Relaxed structures: HfZrTaSe6

Sheets with different numbers of (0001) layers were taken from layered HfZrTaSe6, stacked as in the bulk. Each sheet stands free in vacuum, and its atoms and in-plane lattice relaxed.

A sheet of HfZrTaSe6 (P312), 1 layer, relaxed in PBE+D3(BJ) (VASP):
9
Lattice="6.294 0 0 -3.147 5.4508 0 0 0 16.2535" pbc="T T F"
Se -1.009 1.783 6.502
Se 2.107 3.685 6.502
Se -1.098 5.433 6.502
Ta 0 0 8.127
Zr 3.147 1.817 8.127
Hf 0 3.634 8.127
Se 1.009 1.783 9.752
Se -2.107 3.685 9.752
Se 1.098 5.433 9.752

A sheet of HfZrTaSe6 (P312), 2 layers, relaxed in PBE+D3(BJ) (VASP):
18
Lattice="6.2799 0 0 -3.1399 5.4385 0 0 0 22.3202" pbc="T T F"
Se -1.005 1.774 6.491
Se 2.106 3.681 6.491
Se -1.101 5.422 6.491
Ta 0 0 8.141
Zr 3.14 1.813 8.111
Hf 0 3.626 8.109
Se 1.009 1.781 9.743
Se -2.102 3.674 9.743
Se 1.093 5.421 9.743
Se -1.009 1.781 12.577
Se 2.102 3.674 12.577
Se -1.093 5.421 12.577
Ta 0 0 14.179
Zr 3.14 1.813 14.209
Hf 0 3.626 14.212
Se 1.005 1.774 15.83
Se -2.106 3.681 15.83
Se 1.101 5.422 15.83
